Relaxed structures: Cs2K2ZnSb2

In Cs2K2ZnSb2, every Sb atom was replaced by P, As or Bi. Each began in the structure of Cs2K2ZnSb2, and the atoms and the lattice relaxed within its symmetry.

Cs2K2ZnSb2 (R-3m), relaxed in SOGGA (VASP):
{"group": "R-3m", "cell": {"a": 6.22, "c": 28.312}, "sites": [["Cs", "6c", 0, 0, 0.3737], ["K", "6c", 0, 0, 0.2092], ["Sb", "6c", 0, 0, 0.0873], ["Zn", "3a", 0, 0, 0]]}

Cs2K2ZnSb2 (R-3m), relaxed in LDA (GPAW):
{"group": "R-3m", "cell": {"a": 6.093, "c": 27.806}, "sites": [["Cs", "6c", 0, 0, 0.3719], ["K", "6c", 0, 0, 0.2089], ["Sb", "6c", 0, 0, 0.0877], ["Zn", "3a", 0, 0, 0]]}

Cs2K2ZnP2 (R-3m), relaxed in PBEsol (our DFT code):
{"group": "R-3m", "cell": {"a": 5.93, "c": 25.626}, "sites": [["Cs", "6c", 0, 0, 0.3805], ["K", "6c", 0, 0, 0.2083], ["P", "6c", 0, 0, 0.0858], ["Zn", "3a", 0, 0, 0]]}

Cs2K2ZnP2 (R-3m), relaxed in SOGGA (VASP):
{"group": "R-3m", "cell": {"a": 5.905, "c": 25.578}, "sites": [["Cs", "6c", 0, 0, 0.3797], ["K", "6c", 0, 0, 0.2086], ["P", "6c", 0, 0, 0.0859], ["Zn", "3a", 0, 0, 0]]}

Cs2K2ZnP2 (R-3m), relaxed in LDA (GPAW):
{"group": "R-3m", "cell": {"a": 5.808, "c": 25.17}, "sites": [["Cs", "6c", 0, 0, 0.3787], ["K", "6c", 0, 0, 0.2088], ["P", "6c", 0, 0, 0.0864], ["Zn", "3a", 0, 0, 0]]}

Cs2K2ZnAs2 (R-3m), relaxed in PBEsol (our DFT code):
{"group": "R-3m", "cell": {"a": 6.025, "c": 26.421}, "sites": [["As", "6c", 0, 0, 0.0867], ["Cs", "6c", 0, 0, 0.3789], ["K", "6c", 0, 0, 0.2085], ["Zn", "3a", 0, 0, 0]]}

Cs2K2ZnAs2 (R-3m), relaxed in r2SCAN (our DFT code):
{"group": "R-3m", "cell": {"a": 6.125, "c": 26.574}, "sites": [["As", "6c", 0, 0, 0.0862], ["Cs", "6c", 0, 0, 0.3785], ["K", "6c", 0, 0, 0.2082], ["Zn", "3a", 0, 0, 0]]}

Cs2K2ZnAs2 (R-3m), relaxed in SOGGA (VASP):
{"group": "R-3m", "cell": {"a": 6.002, "c": 26.384}, "sites": [["As", "6c", 0, 0, 0.0868], ["Cs", "6c", 0, 0, 0.3781], ["K", "6c", 0, 0, 0.2088], ["Zn", "3a", 0, 0, 0]]}

Cs2K2ZnAs2 (R-3m), relaxed in LDA (GPAW):
{"group": "R-3m", "cell": {"a": 5.892, "c": 25.935}, "sites": [["As", "6c", 0, 0, 0.0873], ["Cs", "6c", 0, 0, 0.3769], ["K", "6c", 0, 0, 0.2088], ["Zn", "3a", 0, 0, 0]]}

Cs2K2ZnBi2 (R-3m), relaxed in SOGGA (VASP):
{"group": "R-3m", "cell": {"a": 6.301, "c": 28.85}, "sites": [["Bi", "6c", 0, 0, 0.0884], ["Cs", "6c", 0, 0, 0.3729], ["K", "6c", 0, 0, 0.2098], ["Zn", "3a", 0, 0, 0]]}

Cs2K2ZnBi2 (R-3m), relaxed in LDA (GPAW):
{"group": "R-3m", "cell": {"a": 6.167, "c": 28.345}, "sites": [["Bi", "6c", 0, 0, 0.0887], ["Cs", "6c", 0, 0, 0.3711], ["K", "6c", 0, 0, 0.2093], ["Zn", "3a", 0, 0, 0]]}

Cs2K2ZnAs2 (R-3m), held on the lattice of Cs2K2ZnSb2, relaxed in HSE06 (our DFT code):
{"group": "R-3m", "cell": {"a": 6.39, "c": 28.706}, "sites": [["As", "6c", 0, 0, 0.0821], ["Cs", "6c", 0, 0, 0.3816], ["K", "6c", 0, 0, 0.2055], ["Zn", "3a", 0, 0, 0]]}

Cs2K2ZnAs2 (R-3m), held on the lattice of Cs2K2ZnSb2, relaxed in PBEsol (our DFT code):
{"group": "R-3m", "cell": {"a": 6.243, "c": 28.355}, "sites": [["As", "6c", 0, 0, 0.0823], ["Cs", "6c", 0, 0, 0.3786], ["K", "6c", 0, 0, 0.2064], ["Zn", "3a", 0, 0, 0]]}

Cs2K2ZnAs2 (R-3m), held on the lattice of Cs2K2ZnSb2, relaxed in r2SCAN (our DFT code):
{"group": "R-3m", "cell": {"a": 6.35, "c": 28.596}, "sites": [["As", "6c", 0, 0, 0.0817], ["Cs", "6c", 0, 0, 0.3776], ["K", "6c", 0, 0, 0.2055], ["Zn", "3a", 0, 0, 0]]}

Cs2K2ZnAs2 (R-3m), held on the lattice of Cs2K2ZnSb2, relaxed in SOGGA (VASP):
{"group": "R-3m", "cell": {"a": 6.219, "c": 28.313}, "sites": [["As", "6c", 0, 0, 0.0823], ["Cs", "6c", 0, 0, 0.3778], ["K", "6c", 0, 0, 0.2069], ["Zn", "3a", 0, 0, 0]]}

Cs2K2ZnAs2 (R-3m), held on the lattice of Cs2K2ZnSb2, relaxed in LDA (GPAW):
{"group": "R-3m", "cell": {"a": 6.093, "c": 27.805}, "sites": [["As", "6c", 0, 0, 0.0829], ["Cs", "6c", 0, 0, 0.3766], ["K", "6c", 0, 0, 0.2062], ["Zn", "3a", 0, 0, 0]]}
